Relaxed structures: NiCo2Se4

In NiCo2Se4, one Se atom in 16 was replaced by P, S or Sb. All runs used one cell of 28 atoms, in which the atoms and the lattice relaxed.

NiCo2Se4 (I41/amd), relaxed in r2SCAN:
{"group": "I4_1/amd", "origin": 2, "cell": {"a": 6.947, "c": 9.827}, "sites": [["Co", "8d", 0, 0, 0.5], ["Ni", "4a", 0, 0.25, 0.875], ["Se", "16h", 0, 0.0179, 0.259]]}

NiCo2Se4 (I41/amd), relaxed in PBEsol:
{"group": "I4_1/amd", "origin": 2, "cell": {"a": 6.871, "c": 9.724}, "sites": [["Co", "8d", 0, 0, 0.5], ["Ni", "4a", 0, 0.25, 0.875], ["Se", "16h", 0, 0.0179, 0.2591]]}

P substituting for Se in NiCo2Se4 (I41/amd), 1 in 16, relaxed in r2SCAN:
28
Lattice="-0.006 -4.9006 -4.9006 0 -4.891 4.891 -9.78 -0.0061 -0.0061" pbc="T T T"
Se -8.652 -6.036 -3.767
Se -1.136 -3.757 -3.757
Co -8.553 -3.682 -3.682
Se -6.2 -3.588 -3.588
Ni -7.342 -7.344 -2.453
Ni -2.377 -2.391 -2.391
Se -1.302 -6.224 -1.333
Se -8.496 -3.571 -1.315
Se -6.215 -1.308 -1.308
Co -3.649 -6.132 -1.241
Co -6.118 -3.663 -1.228
Co -8.672 -1.217 -1.217
Se -8.652 -8.658 -1.145
Se -6.015 -6.03 -1.139
Se -3.735 -3.751 -1.14
P -1.15 -1.132 -1.132
Ni -0.014 -4.923 -0.032
Ni -4.908 -0.006 -0.006
Se -3.735 -6.031 1.14
Se -6.03 -3.757 1.134
Co -1.213 -1.22 1.125
Co -6.118 -6.119 1.228
Co -3.679 -3.673 1.218
Se -8.496 -6.206 1.32
Se -1.307 -3.594 1.297
Se -3.566 -1.315 1.284
Se -3.566 -3.607 3.576
Co -1.213 -3.766 3.671

P substituting for Se in NiCo2Se4 (I41/amd), 1 in 16, relaxed in PBEsol:
28
Lattice="-0.0229 -4.8572 -4.8572 0 -4.8273 4.8273 -9.6786 -0.023 -0.023" pbc="T T T"
Se -8.557 -5.966 -3.72
Se -1.12 -3.714 -3.714
Co -8.456 -3.641 -3.641
Se -6.131 -3.568 -3.568
Ni -7.266 -7.279 -2.451
Ni -2.397 -2.403 -2.403
Se -1.298 -6.187 -1.36
Co -3.627 -6.088 -1.261
Se -8.427 -3.522 -1.301
Se -6.19 -1.303 -1.303
Co -6.074 -3.638 -1.238
Co -8.644 -1.179 -1.179
P -1.19 -1.164 -1.164
Se -8.557 -8.548 -1.139
Se -5.959 -5.975 -1.148
Se -3.717 -3.735 -1.143
Ni -0.033 -4.88 -0.053
Ni -4.86 -0.024 -0.024
Se -3.717 -5.971 1.092
Se -5.961 -3.726 1.101
Co -1.166 -1.185 1.062
Co -6.074 -6.065 1.19
Co -3.64 -3.635 1.192
Se -3.506 -1.303 1.245
Se -8.427 -6.128 1.305
Se -1.291 -3.553 1.275
Se -3.506 -3.582 3.525
Co -1.166 -3.766 3.642

S substituting for Se in NiCo2Se4 (I41/amd), 1 in 16, relaxed in r2SCAN:
28
Lattice="-0.001 -4.8963 -4.8963 0 -4.8954 4.8954 -9.7942 -0.001 -0.001" pbc="T T T"
Se -8.661 -6.032 -3.759
Co -8.572 -3.671 -3.671
Se -1.143 -3.744 -3.744
Se -6.21 -3.588 -3.588
Ni -2.364 -2.366 -2.366
Se -1.31 -6.242 -1.346
Se -8.493 -3.585 -1.31
Se -6.246 -1.311 -1.311
Co -3.667 -6.123 -1.228
Co -6.121 -3.671 -1.228
Co -8.642 -1.22 -1.22
Se -8.661 -8.654 -1.137
Se -6.026 -6.033 -1.137
Se -3.742 -3.745 -1.141
S -1.116 -1.106 -1.106
Ni -0.014 -4.917 -0.022
Ni -4.912 -0.009 -0.009
Se -6.031 -3.761 1.135
Co -6.121 -6.123 1.224
Se -3.742 -6.037 1.15
Co -3.67 -3.673 1.222
Co -1.223 -1.221 1.158
Se -8.493 -6.205 1.31
Se -1.307 -3.595 1.3
Se -3.587 -1.309 1.299
Ni -7.348 -2.449 2.446
Se -3.587 -3.596 3.586
Co -1.223 -3.737 3.675

S substituting for Se in NiCo2Se4 (I41/amd), 1 in 16, relaxed in PBEsol:
28
Lattice="-0.0025 -4.8444 -4.8444 0 -4.8395 4.8395 -9.6909 -0.0025 -0.0025" pbc="T T T"
Se -8.568 -5.962 -3.716
Se -1.126 -3.699 -3.699
Co -8.477 -3.628 -3.628
Se -6.142 -3.55 -3.55
Ni -2.342 -2.343 -2.343
Se -1.301 -6.181 -1.342
Se -8.402 -3.543 -1.292
Se -6.191 -1.299 -1.299
Co -3.634 -6.057 -1.217
Co -6.057 -3.635 -1.218
Co -8.573 -1.205 -1.205
Se -8.568 -8.556 -1.123
Se -5.963 -5.969 -1.129
Se -3.704 -3.705 -1.128
S -1.111 -1.102 -1.102
Ni -0.019 -4.867 -0.028
Ni -4.864 -0.013 -0.013
Se -3.704 -5.968 1.135
Se -5.961 -3.72 1.119
Co -1.207 -1.202 1.124
Co -6.057 -6.058 1.204
Co -3.627 -3.628 1.211
Se -8.402 -6.132 1.296
Se -1.291 -3.553 1.287
Se -3.544 -1.292 1.284
Ni -7.269 -2.424 2.416
Se -3.544 -3.556 3.548
Co -1.207 -3.715 3.637

Sb substituting for Se in NiCo2Se4 (I41/amd), 1 in 16, relaxed in r2SCAN:
28
Lattice="-0.0104 -4.9372 -4.9372 0 -4.924 4.924 -9.8579 -0.0105 -0.0105" pbc="T T T"
Ni -4.92 -4.929 -4.929
Se -1.143 -3.83 -3.83
Co -8.627 -3.727 -3.727
Co -1.243 -6.191 -3.593
Se -6.262 -3.618 -3.618
Ni -2.583 -2.592 -2.592
Ni -7.394 -7.396 -2.472
Co -1.243 -8.517 -1.267
Se -1.319 -6.175 -1.251
Se -8.544 -3.603 -1.343
Se -6.179 -1.322 -1.322
Co -3.682 -6.174 -1.25
Se -6.084 -6.077 -1.153
Se -3.811 -3.812 -1.151
Co -6.172 -3.692 -1.238
Co -8.528 -1.241 -1.241
Sb -1.199 -1.196 -1.196
Ni -9.836 -4.914 0.01
Se -3.811 -6.075 1.112
Se -6.092 -3.787 1.137
Se -8.716 -1.157 1.128
Co -6.172 -6.162 1.232
Co -3.725 -3.706 1.218
Se -8.544 -6.267 1.321
Se -1.343 -3.606 1.318
Se -3.598 -1.34 1.313
Se -3.598 -3.611 3.584
Se -8.716 -3.796 3.767

Sb substituting for Se in NiCo2Se4 (I41/amd), 1 in 16, relaxed in PBEsol:
28
Lattice="-0.0226 -4.8907 -4.8907 0 -4.8633 4.8633 -9.7575 -0.0226 -0.0226" pbc="T T T"
Ni -4.873 -4.879 -4.879
Se -1.148 -3.805 -3.805
Co -8.556 -3.712 -3.712
Se -6.218 -3.591 -3.591
Co -1.252 -6.146 -3.526
Ni -2.556 -2.569 -2.569
Ni -7.325 -7.319 -2.456
Se -8.462 -3.576 -1.357
Co -1.252 -8.39 -1.283
Co -3.63 -6.126 -1.263
Se -6.107 -1.309 -1.309
Se -1.3 -6.087 -1.224
Se -6.018 -6.015 -1.152
Se -3.782 -3.787 -1.164
Co -6.118 -3.648 -1.235
Co -8.423 -1.237 -1.237
Sb -1.181 -1.174 -1.174
Ni -9.724 -4.856 0.007
Se -3.782 -6.027 1.076
Se -6.045 -3.752 1.111
Se -8.637 -1.163 1.104
Co -6.118 -6.099 1.216
Co -3.707 -3.684 1.179
Se -8.462 -6.22 1.288
Se -1.35 -3.575 1.288
Se -3.568 -1.343 1.285
Se -3.568 -3.578 3.521
Se -8.637 -3.759 3.7
